TaOS (Pmn21)

This crystal was built from TaOSe (Pmn21; itself made from NbO2 by substitution) by replacing Se by S.

How was it computed?
Structure relaxed by PBEsol in the program VASP.

Computing times, on virtual CPUs of a shared server
Method | k-points | One run
PBEsol (VASP) | 11×6×6 | 2.6 min on 1 CPU
One run is the wall time to compute the 6-atom cell from scratch, at fixed geometry with those k-points, plus any analysis of its bands, orbitals and charges, which differs between methods.

A machine-learned potential finds that this structure, once disturbed, distorts and gains at least 22 meV per atom. The density of states is a broadened average over interpolated bands, and can be 20% or more from the value at the Fermi level itself. The formation energy's elemental references include the S8 molecule.

Where are the atoms?
Orthorhombic, Pmn21 (No. 31), with a = 3.097 Å, b = 5.639 Å, c = 5.251 Å
O 2a (0, 0.437, 0.266)
S 2a (0, 0.065, 0.725)
Ta 2a (0, 0.694, 0.009)

What does the calculation predict?
Property | PBEsol
Formation energy (eV/atom) | −1.678
Volume per atom (Å³) | 15.28
Density of states at E_F (states/eV per atom) | 0.51

It has no band gap in PBEsol, and the states at the Fermi level are mainly Ta d. The machine-learned potential MACE-MPA-0 has no result, as it relaxes the parent to another structure.